Relaxed structures: La2PdAgSb4

In La2PdAgSb4, one Pd atom in 4 was replaced by Li, Cd or Au. All runs used one cell of 32 atoms, in which the atoms and the lattice relaxed.

La2PdAgSb4 (P-4m2), relaxed in r2SCAN (VASP):
{"group": "P-4m2", "cell": {"a": 4.443, "c": 10.629}, "sites": [["Ag", "1b", 0.5, 0.5, 0], ["La", "2g", 0, 0.5, 0.2543], ["Pd", "1a", 0, 0, 0], ["Sb", "1c", 0.5, 0.5, 0.5], ["Sb", "1d", 0, 0, 0.5], ["Sb", "2g", 0, 0.5, 0.8432]]}

La2PdAgSb4 (P-4m2), relaxed in PBEsol (VASP):
{"group": "P-4m2", "cell": {"a": 4.413, "c": 10.274}, "sites": [["Ag", "1b", 0.5, 0.5, 0], ["La", "2g", 0, 0.5, 0.2518], ["Pd", "1a", 0, 0, 0], ["Sb", "1c", 0.5, 0.5, 0.5], ["Sb", "1d", 0, 0, 0.5], ["Sb", "2g", 0, 0.5, 0.8389]]}

Li substituting for Pd in La2PdAgSb4 (P-4m2), 1 in 4, relaxed in r2SCAN (VASP):
{"group": "I-4m2", "cell": {"a": 8.85, "c": 21.519}, "sites": [["Ag", "8g", 0.2454, 0.2454, 0], ["La", "8i", 0, 0.2498, 0.1287], ["La", "8i", 0, 0.2529, 0.6276], ["Li", "2a", 0, 0, 0], ["Pd", "2b", 0, 0, 0.5], ["Pd", "4f", 0, 0.5, 0.0047], ["Sb", "2c", 0, 0.5, 0.25], ["Sb", "2d", 0, 0.5, 0.75], ["Sb", "4e", 0, 0, 0.2508], ["Sb", "8h", 0.2494, 0.2506, 0.75], ["Sb", "8i", 0, 0.2475, 0.4228], ["Sb", "8i", 0, 0.2526, 0.9191]]}

Li substituting for Pd in La2PdAgSb4 (P-4m2), 1 in 4, relaxed in PBEsol (VASP):
{"group": "I-4m2", "cell": {"a": 8.794, "c": 20.774}, "sites": [["Ag", "8g", 0.246, 0.246, 0], ["La", "8i", 0, 0.2506, 0.1275], ["La", "8i", 0, 0.252, 0.626], ["Li", "2a", 0, 0, 0], ["Pd", "2b", 0, 0, 0.5], ["Pd", "4f", 0, 0.5, 0.0026], ["Sb", "2c", 0, 0.5, 0.25], ["Sb", "2d", 0, 0.5, 0.75], ["Sb", "4e", 0, 0, 0.2509], ["Sb", "8h", 0.2491, 0.2509, 0.75], ["Sb", "8i", 0, 0.2488, 0.4205], ["Sb", "8i", 0, 0.2523, 0.9171]]}

Cd substituting for Pd in La2PdAgSb4 (P-4m2), 1 in 4, relaxed in r2SCAN (VASP):
{"group": "I-4m2", "cell": {"a": 8.85, "c": 21.647}, "sites": [["Ag", "8g", 0.2475, 0.2475, 0], ["Cd", "2a", 0, 0, 0], ["La", "8i", 0, 0.2474, 0.6279], ["La", "8i", 0, 0.2515, 0.13], ["Pd", "2b", 0, 0, 0.5], ["Pd", "4f", 0, 0.5, 0.002], ["Sb", "2c", 0, 0.5, 0.25], ["Sb", "2d", 0, 0.5, 0.75], ["Sb", "4e", 0, 0, 0.2506], ["Sb", "8h", 0.2496, 0.2504, 0.75], ["Sb", "8i", 0, 0.2499, 0.4225], ["Sb", "8i", 0, 0.2564, 0.9161]]}

Cd substituting for Pd in La2PdAgSb4 (P-4m2), 1 in 4, relaxed in PBEsol (VASP):
{"group": "I-4m2", "cell": {"a": 8.803, "c": 20.837}, "sites": [["Ag", "8g", 0.2469, 0.2469, 0], ["Cd", "2a", 0, 0, 0], ["La", "8i", 0, 0.2465, 0.6264], ["La", "8i", 0, 0.2516, 0.1284], ["Pd", "2b", 0, 0, 0.5], ["Pd", "4f", 0, 0.5, 0.0003], ["Sb", "2c", 0, 0.5, 0.25], ["Sb", "2d", 0, 0.5, 0.75], ["Sb", "4e", 0, 0, 0.2505], ["Sb", "8h", 0.2496, 0.2504, 0.75], ["Sb", "8i", 0, 0.2508, 0.4209], ["Sb", "8i", 0, 0.2567, 0.9136]]}

Au substituting for Pd in La2PdAgSb4 (P-4m2), 1 in 4, relaxed in r2SCAN (VASP):
{"group": "I-4m2", "cell": {"a": 8.877, "c": 21.367}, "sites": [["Ag", "8g", 0.2488, 0.2488, 0], ["Au", "2a", 0, 0, 0], ["La", "8i", 0, 0.2484, 0.1276], ["La", "8i", 0, 0.2492, 0.6272], ["Pd", "2b", 0, 0, 0.5], ["Pd", "4f", 0, 0.5, 0.0016], ["Sb", "2c", 0, 0.5, 0.25], ["Sb", "2d", 0, 0.5, 0.75], ["Sb", "4e", 0, 0, 0.2502], ["Sb", "8h", 0.25, 0.25, 0.25], ["Sb", "8i", 0, 0.2497, 0.4223], ["Sb", "8i", 0, 0.2544, 0.9181]]}

Au substituting for Pd in La2PdAgSb4 (P-4m2), 1 in 4, relaxed in PBEsol (VASP):
{"group": "I-4m2", "cell": {"a": 8.817, "c": 20.663}, "sites": [["Ag", "8g", 0.2494, 0.2494, 0], ["Au", "2a", 0, 0, 0], ["La", "8i", 0, 0.2485, 0.626], ["La", "8i", 0, 0.2491, 0.1262], ["Pd", "2b", 0, 0, 0.5], ["Pd", "4f", 0, 0.5, 0.0006], ["Sb", "2c", 0, 0.5, 0.25], ["Sb", "2d", 0, 0.5, 0.75], ["Sb", "4e", 0, 0, 0.2501], ["Sb", "8h", 0.25, 0.25, 0.75], ["Sb", "8i", 0, 0.2502, 0.42], ["Sb", "8i", 0, 0.2544, 0.9162]]}
